Relaxed structures: TiSe2

In a sheet of TiSe2, one Ti atom in 12 was replaced by V, Zr or Hf. All runs used one cell of 36 atoms, in which the atoms and the in-plane lattice relaxed.

V substituting for Ti in a sheet of TiSe2, 1 in 12, spin-polarized, relaxed in PBE (GPAW):
36
Lattice="-10.5721 -6.1038 0 10.5721 -6.1038 0 0 0 16.1081" pbc="T T F"
Se -3.52 -8.143 6.502
Se 0 -8.146 6.495
Se 3.52 -8.143 6.502
Se -8.837 -5.102 6.498
Se -5.292 -5.087 6.502
Se -1.76 -5.081 6.502
Se 1.76 -5.081 6.502
Se 5.292 -5.087 6.502
Se 8.837 -5.102 6.498
Se -3.517 -2.031 6.495
Se 0 -2.003 6.498
Se 3.517 -2.031 6.495
Ti -1.745 -9.185 8.054
Ti 1.745 -9.185 8.054
Ti -7.082 -6.104 8.054
Ti -3.524 -6.104 8.054
Ti 0 -6.104 8.054
Ti 3.524 -6.104 8.054
Ti 7.082 -6.104 8.054
Ti -5.286 -3.052 8.054
Ti 5.286 -3.052 8.054
Ti -1.745 -3.023 8.054
Ti 1.745 -3.023 8.054
V 0 0 8.054
Se 0 -10.205 9.61
Se -5.292 -7.12 9.606
Se -1.76 -7.127 9.606
Se 1.76 -7.127 9.606
Se 5.292 -7.12 9.606
Se -7.055 -4.073 9.613
Se -3.52 -4.064 9.606
Se 0 -4.062 9.613
Se 3.52 -4.064 9.606
Se 7.055 -4.073 9.613
Se -1.735 -1.001 9.61
Se 1.735 -1.001 9.61

Zr substituting for Ti in a sheet of TiSe2, 1 in 12, relaxed in PBE (GPAW):
36
Lattice="-10.6849 -6.169 0 10.6849 -6.169 0 0 0 16.1081" pbc="T T F"
Se -3.571 -8.216 6.509
Se 0 -8.218 6.514
Se 3.571 -8.216 6.509
Se -1.784 -5.154 6.509
Se 1.784 -5.154 6.509
Se -8.824 -5.094 6.472
Se -5.329 -5.137 6.509
Se 5.329 -5.137 6.509
Se 8.824 -5.094 6.472
Se -3.568 -2.06 6.514
Se 0 -2.149 6.472
Se 3.568 -2.06 6.514
Ti -1.796 -9.228 8.054
Ti 1.796 -9.228 8.054
Ti -7.094 -6.169 8.054
Ti -3.562 -6.169 8.054
Ti 0 -6.169 8.054
Ti 3.562 -6.169 8.054
Ti 7.094 -6.169 8.054
Ti -5.342 -3.084 8.054
Ti -1.796 -3.11 8.054
Ti 1.796 -3.11 8.054
Ti 5.342 -3.084 8.054
Zr 0 0 8.054
Se 0 -10.189 9.636
Se -5.329 -7.201 9.599
Se -1.784 -7.184 9.599
Se 1.784 -7.184 9.599
Se 5.329 -7.201 9.599
Se -7.117 -4.109 9.594
Se -3.571 -4.122 9.599
Se 0 -4.12 9.594
Se 3.571 -4.122 9.599
Se 7.117 -4.109 9.594
Se -1.861 -1.075 9.636
Se 1.861 -1.075 9.636

Hf substituting for Ti in a sheet of TiSe2, 1 in 12, relaxed in PBE (GPAW):
36
Lattice="-10.6807 -6.1665 0 10.6807 -6.1665 0 0 0 16.1081" pbc="T T F"
Se -3.569 -8.213 6.509
Se 0 -8.215 6.514
Se 3.569 -8.213 6.509
Se -1.783 -5.15 6.509
Se 1.783 -5.15 6.509
Se -8.832 -5.099 6.475
Se -5.329 -5.136 6.509
Se 5.329 -5.136 6.509
Se 8.832 -5.099 6.475
Se -3.566 -2.059 6.514
Se 0 -2.134 6.475
Se 3.566 -2.059 6.514
Ti -1.795 -9.225 8.054
Ti 1.795 -9.225 8.054
Ti -7.092 -6.167 8.054
Ti -3.56 -6.167 8.054
Ti 0 -6.167 8.054
Ti 3.56 -6.167 8.054
Ti 7.092 -6.167 8.054
Ti -5.34 -3.083 8.054
Ti -1.795 -3.108 8.054
Ti 1.795 -3.108 8.054
Ti 5.34 -3.083 8.054
Hf 0 0 8.054
Se 0 -10.199 9.633
Se -5.329 -7.197 9.599
Se -1.783 -7.183 9.599
Se 1.783 -7.183 9.599
Se 5.329 -7.197 9.599
Se -7.114 -4.107 9.594
Se -3.569 -4.12 9.599
Se 0 -4.118 9.594
Se 3.569 -4.12 9.599
Se 7.114 -4.107 9.594
Se -1.848 -1.067 9.633
Se 1.848 -1.067 9.633
